Relaxed structures: Rb2Sn2O5

A uniaxial stress strained Rb2Sn2O5 along [100]. Positive strain is tensile. Indices refer to the conventional cell of the ordered crystal (P4/mmm). The atoms and the rest of the lattice relaxed, so that the only stress is the imposed one.

Rb2Sn2O5 (P4/mmm), relaxed in PBE (GPAW):
{"group": "P4/mmm", "cell": {"a": 4.032, "c": 9.314}, "sites": [["O", "1d", 0.5, 0.5, 0.5], ["O", "4i", 0, 0.5, 0.2348], ["Rb", "1a", 0, 0, 0], ["Rb", "1b", 0, 0, 0.5], ["Sn", "2h", 0.5, 0.5, 0.2825]]}

Rb2Sn2O5 (P4/mmm), -2.4% uniaxial strain along [100], relaxed in PBE (GPAW):
{"group": "Pmmm", "cell": {"a": 3.935, "b": 4.092, "c": 9.366}, "sites": [["O", "1h", 0.5, 0.5, 0.5], ["O", "2r", 0, 0.5, 0.2216], ["O", "2s", 0.5, 0, 0.2478], ["Rb", "1a", 0, 0, 0], ["Rb", "1c", 0, 0, 0.5], ["Sn", "2t", 0.5, 0.5, 0.2832]]}

Rb2Sn2O5 (P4/mmm), -1.2% uniaxial strain along [100], relaxed in PBE (GPAW):
{"group": "Pmmm", "cell": {"a": 3.984, "b": 4.065, "c": 9.332}, "sites": [["O", "1h", 0.5, 0.5, 0.5], ["O", "2r", 0, 0.5, 0.2279], ["O", "2s", 0.5, 0, 0.2415], ["Rb", "1a", 0, 0, 0], ["Rb", "1c", 0, 0, 0.5], ["Sn", "2t", 0.5, 0.5, 0.2827]]}

Rb2Sn2O5 (P4/mmm), +1.2% uniaxial strain along [100], relaxed in PBE (GPAW):
{"group": "Pmmm", "cell": {"a": 3.993, "b": 4.081, "c": 9.313}, "sites": [["O", "1h", 0.5, 0.5, 0.5], ["O", "2r", 0, 0.5, 0.2279], ["O", "2s", 0.5, 0, 0.2419], ["Rb", "1a", 0, 0, 0], ["Rb", "1c", 0, 0, 0.5], ["Sn", "2t", 0.5, 0.5, 0.2825]]}

Rb2Sn2O5 (P4/mmm), +2.4% uniaxial strain along [100], relaxed in PBE (GPAW):
{"group": "Pmmm", "cell": {"a": 3.954, "b": 4.129, "c": 9.323}, "sites": [["O", "1h", 0.5, 0.5, 0.5], ["O", "2r", 0, 0.5, 0.222], ["O", "2s", 0.5, 0, 0.2479], ["Rb", "1a", 0, 0, 0], ["Rb", "1c", 0, 0, 0.5], ["Sn", "2t", 0.5, 0.5, 0.2826]]}

Rb2Sn2O5 (P4/mmm), +2.4% uniaxial strain along [100], other dimensions held, relaxed in PBE (GPAW):
{"group": "Pmmm", "cell": {"a": 4.032, "b": 4.129, "c": 9.314}, "sites": [["O", "1h", 0.5, 0.5, 0.5], ["O", "2r", 0, 0.5, 0.2297], ["O", "2s", 0.5, 0, 0.2428], ["Rb", "1a", 0, 0, 0], ["Rb", "1c", 0, 0, 0.5], ["Sn", "2t", 0.5, 0.5, 0.2826]]}
